Relaxed structures: SrLa2HfO6

In SrLa2HfO6, every Sr atom was replaced by Mg or Ba. Each began in the structure of SrLa2HfO6, and the atoms and the lattice relaxed within its symmetry.

SrLa2HfO6 (R3), relaxed in PBEsol:
{"group": "R3", "cell": {"a": 5.981, "c": 15.1}, "sites": [["Hf", "3a", 0, 0, 0.5104], ["La", "3a", 0, 0, 0.2275], ["La", "3a", 0, 0, 0.7295], ["O", "9b", 0.0022, 0.7346, 0.6048], ["O", "9b", 0.0519, 0.3384, 0.114], ["Sr", "3a", 0, 0, 0]]}

BaLa2HfO6 (R3), held on the lattice of SrLa2HfO6, relaxed in PBEsol:
{"group": "R3", "cell": {"a": 5.981, "c": 15.1}, "sites": [["Ba", "3a", 0, 0, 0.0128], ["Hf", "3a", 0, 0, 0.4884], ["La", "3a", 0, 0, 0.2702], ["La", "3a", 0, 0, 0.7786], ["O", "9b", 0.0094, 0.3786, 0.2162], ["O", "9b", 0.0306, 0.7575, 0.3925]]}

BaLa2HfO6 (R3), held on the lattice of SrLa2HfO6, relaxed in r2SCAN:
{"group": "R3", "cell": {"a": 6.019, "c": 15.193}, "sites": [["Ba", "3a", 0, 0, 0.9875], ["Hf", "3a", 0, 0, 0.5118], ["La", "3a", 0, 0, 0.2222], ["La", "3a", 0, 0, 0.7301], ["O", "9b", 0.0464, 0.3453, 0.1172], ["O", "9b", 0.0907, 0.6965, 0.2736]]}
